Relaxed structures: CdTe

Superlattices of CdTe and MgTe were built with (110) interfaces. Each has n planes of Cd and then n of Mg, and n was varied. Each stands free: its atoms and lattice relaxed, so the two kinds of layer share one in-plane lattice. The two pure crystals are given unstrained, in the same structure.

CdTe (Fm-3m), unstable to distortion according to a learned potential, relaxed in r2SCAN-L (VASP):
{"group": "Fm-3m", "cell": {"a": 6.099}, "sites": [["Cd", "4a", 0, 0, 0], ["Te", "4b", 0, 0, 0.5]]}

CdTe (Fm-3m), unstable to distortion according to a learned potential, relaxed in TPSS (VASP):
{"group": "Fm-3m", "cell": {"a": 6.095}, "sites": [["Cd", "4a", 0, 0, 0], ["Te", "4b", 0, 0, 0.5]]}

CdTe (Fm-3m), unstable to distortion according to a learned potential, relaxed in optB88-vdW (SIESTA):
{"group": "Fm-3m", "cell": {"a": 6.151}, "sites": [["Cd", "4a", 0, 0, 0], ["Te", "4b", 0, 0, 0.5]]}

MgCdTe2 (P4/mmm), 1 + 1 superlattice, relaxed in r2SCAN (VASP):
{"group": "P4/mmm", "cell": {"a": 4.261, "c": 6.03}, "sites": [["Cd", "1d", 0.5, 0.5, 0.5], ["Mg", "1a", 0, 0, 0], ["Te", "1b", 0, 0, 0.5], ["Te", "1c", 0.5, 0.5, 0]]}

MgCdTe2 (P4/mmm), 1 + 1 superlattice, relaxed in PBEsol (GPAW):
{"group": "P4/mmm", "cell": {"a": 4.206, "c": 5.962}, "sites": [["Cd", "1d", 0.5, 0.5, 0.5], ["Mg", "1a", 0, 0, 0], ["Te", "1b", 0, 0, 0.5], ["Te", "1c", 0.5, 0.5, 0]]}

MgCdTe2 (P4/mmm), 1 + 1 superlattice, relaxed in LDA (VASP):
{"group": "P4/mmm", "cell": {"a": 4.176, "c": 5.923}, "sites": [["Cd", "1d", 0.5, 0.5, 0.5], ["Mg", "1a", 0, 0, 0], ["Te", "1b", 0, 0, 0.5], ["Te", "1c", 0.5, 0.5, 0]]}

MgCdTe2 (P4/mmm), 1 + 1 superlattice, relaxed in r2SCAN-L (VASP):
{"group": "P4/mmm", "cell": {"a": 4.256, "c": 6.023}, "sites": [["Cd", "1d", 0.5, 0.5, 0.5], ["Mg", "1a", 0, 0, 0], ["Te", "1b", 0, 0, 0.5], ["Te", "1c", 0.5, 0.5, 0]]}

MgCdTe2 (P4/mmm), 1 + 1 superlattice, relaxed in TPSS (VASP):
{"group": "P4/mmm", "cell": {"a": 4.269, "c": 6.046}, "sites": [["Cd", "1d", 0.5, 0.5, 0.5], ["Mg", "1a", 0, 0, 0], ["Te", "1b", 0, 0, 0.5], ["Te", "1c", 0.5, 0.5, 0]]}

MgCdTe2 (P4/mmm), 1 + 1 superlattice, relaxed in optB88-vdW (SIESTA):
{"group": "P4/mmm", "cell": {"a": 4.308, "c": 6.105}, "sites": [["Cd", "1d", 0.5, 0.5, 0.5], ["Mg", "1a", 0, 0, 0], ["Te", "1b", 0, 0, 0.5], ["Te", "1c", 0.5, 0.5, 0]]}

MgCdTe2 (Pmmn), 2 + 2 superlattice, relaxed in r2SCAN (VASP):
{"group": "Pmmn", "origin": 2, "cell": {"a": 4.264, "b": 6.004, "c": 8.536}, "sites": [["Cd", "2a", 0.25, 0.25, 0.6234], ["Mg", "2a", 0.25, 0.25, 0.1215], ["Te", "2b", 0.25, 0.75, 0.1209], ["Te", "2b", 0.25, 0.75, 0.6323]]}

MgCdTe2 (Pmmn), 2 + 2 superlattice, relaxed in PBEsol (GPAW):
{"group": "Pmmn", "origin": 2, "cell": {"a": 4.214, "b": 5.93, "c": 8.44}, "sites": [["Cd", "2a", 0.25, 0.25, 0.6217], ["Mg", "2a", 0.25, 0.25, 0.1213], ["Te", "2b", 0.25, 0.75, 0.1243], ["Te", "2b", 0.25, 0.75, 0.6309]]}

MgCdTe2 (Pmmm), 3 + 3 superlattice, relaxed in r2SCAN (VASP):
{"group": "Pmmm", "cell": {"a": 4.261, "b": 6.01, "c": 12.793}, "sites": [["Cd", "1c", 0, 0, 0.5], ["Cd", "2t", 0.5, 0.5, 0.331], ["Mg", "1f", 0.5, 0.5, 0], ["Mg", "2q", 0, 0, 0.1631], ["Te", "1b", 0.5, 0, 0], ["Te", "1g", 0, 0.5, 0.5], ["Te", "2r", 0, 0.5, 0.1612], ["Te", "2s", 0.5, 0, 0.328]]}

MgCdTe2 (Pmmm), 3 + 3 superlattice, relaxed in PBEsol (GPAW):
{"group": "Pmmm", "cell": {"a": 4.214, "b": 5.94, "c": 12.631}, "sites": [["Cd", "1c", 0, 0, 0.5], ["Cd", "2t", 0.5, 0.5, 0.3321], ["Mg", "1f", 0.5, 0.5, 0], ["Mg", "2q", 0, 0, 0.1643], ["Te", "1b", 0.5, 0, 0], ["Te", "1g", 0, 0.5, 0.5], ["Te", "2r", 0, 0.5, 0.1633], ["Te", "2s", 0.5, 0, 0.3303]]}

MgCdTe2 (Pmmn), 4 + 4 superlattice, relaxed in r2SCAN (VASP):
{"group": "Pmmn", "origin": 2, "cell": {"a": 4.253, "b": 6.014, "c": 17.067}, "sites": [["Cd", "2a", 0.25, 0.25, 0.4351], ["Cd", "2a", 0.25, 0.25, 0.6902], ["Mg", "2a", 0.25, 0.25, 0.1836], ["Mg", "2a", 0.25, 0.25, 0.9395], ["Te", "2b", 0.25, 0.75, 0.1819], ["Te", "2b", 0.25, 0.75, 0.437], ["Te", "2b", 0.25, 0.75, 0.6935], ["Te", "2b", 0.25, 0.75, 0.9385]]}

MgCdTe2 (Pmmn), 4 + 4 superlattice, relaxed in PBEsol (GPAW):
{"group": "Pmmn", "origin": 2, "cell": {"a": 4.202, "b": 5.943, "c": 16.868}, "sites": [["Cd", "2a", 0.25, 0.25, 0.4367], ["Cd", "2a", 0.25, 0.25, 0.6897], ["Mg", "2a", 0.25, 0.25, 0.1856], ["Mg", "2a", 0.25, 0.25, 0.9396], ["Te", "2b", 0.25, 0.75, 0.1834], ["Te", "2b", 0.25, 0.75, 0.4368], ["Te", "2b", 0.25, 0.75, 0.6905], ["Te", "2b", 0.25, 0.75, 0.9376]]}

MgTe (Fm-3m), relaxed in r2SCAN-L (VASP):
{"group": "Fm-3m", "cell": {"a": 5.918}, "sites": [["Mg", "4a", 0, 0, 0], ["Te", "4b", 0, 0, 0.5]]}

MgTe (Fm-3m), relaxed in optB88-vdW (SIESTA):
{"group": "Fm-3m", "cell": {"a": 6.016}, "sites": [["Mg", "4a", 0, 0, 0], ["Te", "4b", 0, 0, 0.5]]}
